Computed properties of CoAl2Pd6 (Cm)

This crystal was built from CoNi8 (I4/mmm) by replacing Ni by Al, then replacing 75% of the Al by Pd in an ordered pattern.

r2SCAN: meta-GGA DFT (our DFT code), gave the structure
HSE06: hybrid DFT (our DFT code), relaxed for itself
PBEsol: plane-wave DFT (our DFT code), relaxed for itself

Computing times, on virtual CPUs of a shared AMD EPYC server
Method | k-points | One run
r2SCAN (our DFT code) | 9×9×9 | 2.7 min on 8 CPUs
PBEsol (our DFT code) | 9×9×9 | 3.7 min on 2 CPUs
r2SCAN+rVV10 (our DFT code) | 9×9×9 | 3.1 min on 4 CPUs
mTASK (VASP) | 9×9×9 | not given
HSE06 (our DFT code) | 9×9×9 | 6.4 min on 16 CPUs
HSE12 (our DFT code) | 9×9×9 | 7.4 min on 16 CPUs
One run is the wall time to compute the 9-atom cell from scratch, at fixed geometry with those k-points, plus any analysis of its bands, orbitals and charges, which differs between methods.

r2SCAN tends to overstate a metal's moments. HSE06 tends to make a metal's bands too wide and its moments too large, so a GGA is often nearer to measurement. The density of states is a broadened average over interpolated bands, and can be 20% or more from the value at the Fermi level itself. Bulk CoAl2Pd6 was computed with parallel spins. At its relaxed geometry under PBEsol, the lower of two antiparallel starts ends within 15 meV per magnetic atom, so the true order is left open.

Monoclinic, Cm (No. 8), with a = 11.363 Å, b = 3.690 Å, c = 8.358 Å, β = 132.7°
Co 2a (0.9947, 0, 0.993)
Pd 2a (0.3412, 0, 0.002), 2a (0.6607, 0, 0.002), 2a (0.3412, 0, 0.668), 2a (0.0077, 0, 0.330), 2a (0.3219, 0, 0.332), 2a (0.6597, 0, 0.666)
Al 2a (0.6609, 0, 0.332), 2a (0.0119, 0, 0.675)

At 0 K, the machine-learned potential MACE-MPA-0 finds no imaginary vibration in a supercell of 72 atoms.

Formation energy (eV/atom): r2SCAN gives −0.494, HSE06 gives −0.713, PBEsol gives −0.455
Spin moment per atom (μB): r2SCAN gives 0.26, HSE06 gives 0.32, PBEsol gives 0.25
Volume per atom (Å³): r2SCAN gives 14.31, HSE06 gives 14.49, PBEsol gives 13.95
Density of states within 0.4 eV of E_F (states/eV per atom): r2SCAN gives 0.50, HSE06 gives 0.25, PBEsol gives 0.83

It has no band gap in r2SCAN, and the states at the Fermi level are mainly Pd d and Co d. It has none in HSE06 or HSE12 either.